Crystal record: TaSbS5 (Cmcm)

This crystal was derived from TaNbO5 (Cmcm; itself made from Ta2O5 by substitution) by replacing Nb by Sb, then replacing O by S.

We optimised the atoms and lattice with plane-wave PBE in VASP, keeping the symmetry. For comparison we relaxed it with the machine-learned potential MACE-MPA-0.

Computing times, on virtual CPUs of a shared server
Method | k-points | One run
PBE (VASP) | 5×5×4 | 2.3 min on 6 CPUs
MACE-MPA-0 | n/a | under 1 s on 1 CPU
One run is the wall time to compute the 14-atom cell from scratch, at fixed geometry with those k-points, plus any analysis of its bands, orbitals and charges, which differs between methods.

An atom moved by 1.6 Å as the cell relaxed, so its bonds may not be those that it was built with. A machine-learned potential finds that this structure, once disturbed, distorts and gains at least 252 meV per atom. The density of states is a broadened average over interpolated bands, and can be 20% or more from the value at the Fermi level itself. The formation energy's elemental references include the S8 molecule.

Property | PBE | MACE-MPA-0
Formation energy (eV/atom) | −0.066 | −0.102
Volume per atom (Å³) | 35.43 | 35.83
Density of states within 0.4 eV of E_F (states/eV per atom) | 0.67 | n/a

It has no band gap in PBE, and the states at the Fermi level are mainly S p.

At 0 K, MACE-MPA-0 finds it unstable, with imaginary vibration at the zone centre (down to 95i cm⁻¹).

The crystal is orthorhombic (Cmcm). Its primitive cell in POSCAR format:
TaSbS5
1.0
4.5115 -5.754 0
4.5115 5.754 0
0 0 9.5548
S Sb Ta
10 2 2
Direct
0.7127 0.2873 0.75
0.6025 0.8123 0.75
0.1877 0.3975 0.75
0.5 0.5 0
0 0 0
0.2873 0.7127 0.25
0.3975 0.1877 0.25
0.8123 0.6025 0.25
0 0 0.5
0.5 0.5 0.5
0.9336 0.0664 0.75
0.0664 0.9336 0.25
0.5133 0.4867 0.75
0.4867 0.5133 0.25